Crystal record: Mg2Pd2Ga (Immm)

The starting structure is a calculated one from the Alexandria database (agm002375201).

Method
Structure relaxed by PBEsol in the program VASP. Also run on that structure: the hybrid HSE06 (VASP). Relaxed separately: the machine-learned potential PET-OMat-S.

Computing times, on virtual CPUs of a shared Intel Xeon server
Method | k-points | One run
PBEsol (VASP) | 12×12×12 | 2.7 min on 1 CPU
r2SCAN (VASP) | 12×12×12 | 2.9 min on 8 CPUs
TM (VASP) | 12×12×12 | 4.2 min on 4 CPUs
HSE06 (VASP) | 10×10×10 | 69 min on 16 CPUs
PET-OMat-S | n/a | under 1 s on 1 CPU
One run is the wall time to compute the 5-atom cell from scratch, at fixed geometry with those k-points, plus any analysis of its bands, orbitals and charges, which differs between methods. HSE06 (VASP) takes its exact exchange from every second k-point along each axis.

HSE06 tends to make a metal's bands too wide and its moments too large, so a GGA is often nearer to measurement. The density of states is a broadened average over interpolated bands, and can be 20% or more from the value at the Fermi level itself.

Properties
Property | Method and value
Formation energy (eV/atom) | PBEsol gives −0.617, PET-OMat-S gives −0.612
Volume per atom (Å³) | PBEsol gives 17.16, PET-OMat-S gives 17.86
Bulk modulus (GPa) | PET-OMat-S gives 81
Density of states at E_F (states/eV per atom) | PBEsol gives 0.36, HSE06 gives 0.29

It has no band gap in PBEsol, and the states at the Fermi level are mainly Pd d and Pd p. It has none in HSE06 either.

Stability
At 0 K, PET-OMat-S finds no imaginary vibration in a supercell of 40 atoms.

Structure
The crystal is orthorhombic, Immm (No. 71), with a = 4.053 Å, b = 5.505 Å, c = 7.691 Å. Its sites are Mg 4i (0, 0, 0.307); Ga 2b (1/2, 0, 0); Pd 4g (0, 0.258, 0).